Computed properties of Sb2InGaS6 (R3)

This crystal was built from BiInO3 (R3c) by replacing Bi by Sb, then replacing O by S, then replacing 50% of the In by Ga in an ordered pattern.

How was it computed?
Structure relaxed by r2SCAN in our DFT code. Relaxed separately: the hybrid HSE06 (VASP) and PBEsol (our DFT code).

Computing times, on virtual CPUs of a shared AMD EPYC server
Method | k-points | One run
r2SCAN (our DFT code) | 5×5×5 | 82 s on 1 CPU
PBEsol (our DFT code) | 5×5×5 | 35 s on 1 CPU
revTPSS (VASP) | 5×5×5 | not given
SCAN+rVV10 (VASP) | 5×5×5 | not given
DD-r2SCANH (VASP) | 3×3×3 | not given
HSE06 (VASP) | 3×3×3 | not given
One run is the wall time to compute the 10-atom cell from scratch, at fixed geometry with those k-points, plus any analysis of its bands, orbitals and charges, which differs between methods. One run of DD-r2SCANH (VASP) leaves out the run for its permittivity. Semilocal runs correct the energies, forces and stresses of HSE06 (VASP) for a coarse k-mesh, and a single run's time leaves them out.

A machine-learned potential finds that this structure, once disturbed, distorts and gains at least 23 meV per atom. Spin-orbit coupling is left out of the properties listed below, though the crystal holds Sb. The formation energy's elemental references include the S8 molecule. The HSE06 k-mesh is coarse, which can put its gap about 0.05 eV off.

Where are the atoms?
The crystal is trigonal (R3). Its primitive cell in extended XYZ format, in Å:
10
Lattice="3.41 1.9688 5.9434 -3.41 1.9688 5.9434 0 -3.9376 5.9434" pbc="T T T"
S -1.309 -1.512 7.06
S -0.655 1.889 7.06
S 1.964 -0.378 7.06
S -2.716 -0.192 9.945
S 1.525 -2.256 9.945
S 1.192 2.449 9.945
Ga 0 0 14.045
In 0 0 5.14
Sb 0 0 17.552
Sb 0 0 8.671

What does the calculation predict?
Property | Method and value
Band gap (eV) | r2SCAN gives 1.11, HSE06 gives 1.46, PBEsol gives 1.01
Formation energy (eV/atom) | r2SCAN gives −0.453, HSE06 gives −0.360, PBEsol gives −0.388
Volume per atom (Å³) | r2SCAN gives 23.94, HSE06 gives 24.00, PBEsol gives 22.87
Mean static permittivity | r2SCAN gives 27.4

In r2SCAN the gap is indirect; the valence edge is mainly S p.

What is known of its stability?
At 0 K, r2SCAN finds no imaginary vibration at the zone centre, though PBEsol finds it unstable against strain.